Crystal record: UMnO4 (P21/c)

This crystal was derived from UCuO4 (P21/c) by replacing Cu by Mn.

How was it computed?
We optimised the atoms and lattice with plane-wave PBEsol, keeping the symmetry. For comparison we relaxed it with the machine-learned potential CHGNet 0.3.0.

Computing times, on virtual CPUs of a shared AMD EPYC server
Method | k-points | One run
PBEsol | 6×6×5 | 2.5 min on 2 CPUs
HSE06 | 6×6×5 | 7.3 min on 16 CPUs
CHGNet 0.3.0 | n/a | under 1 s on 1 CPU
One run is the wall time to compute the 12-atom cell from scratch, at fixed geometry with those k-points, plus any analysis of its bands, orbitals and charges, which differs between methods.

PBEsol often misses the gap of magnetic compounds like this one. The formation energy's elemental references include antiferromagnetic fcc Mn. In compounds of U, Np and Pu the orbital moment opposes the spin and is usually the larger, so a spin moment doesn't compare with a measured moment. Spin-orbit coupling is left out of the properties listed below, though it is strong in a 5f shell. PBEsol: Without a Hubbard U, the 5f levels lie too near the Fermi level, and PBEsol's volumes for magnetic 5f compounds are typically 4 to 5% below the measured ones. Bulk UMnO4 was computed with parallel spins. At its relaxed geometry under PBEsol, the lower of two antiparallel starts ends within 15 meV per magnetic atom, so the true order is left open.

Where are the atoms?
The crystal is monoclinic (P21/c). Its primitive cell in fractional coordinates:
a, b, c = 5.739, 5.029, 5.965 Å; α, β, γ = 90°, 115.86°, 90°
O 0.6545 0.8122 0.8237
O 0.3455 0.3122 0.6763
O 0.3455 0.1878 0.1763
O 0.6545 0.6878 0.3237
O 0.8298 0.1806 0.6318
O 0.1702 0.6806 0.8682
O 0.1702 0.8194 0.3682
O 0.8298 0.3194 0.1318
Mn 0.5 0 0.5
Mn 0.5 0.5 0
U 0 0 0
U 0 0.5 0.5

What does the calculation predict?
Property | Method and value
Formation energy (eV/atom) | PBEsol gives −2.517
Spin moment per atom (μB) | PBEsol gives 0.83
Volume per atom (Å³) | PBEsol gives 12.91, CHGNet 0.3.0 gives 14.00
Bulk modulus (GPa) | PBEsol gives 117, CHGNet 0.3.0 gives 105

What is known of its stability?
At 0 K, CHGNet 0.3.0 finds no imaginary vibration in a supercell of 24 atoms.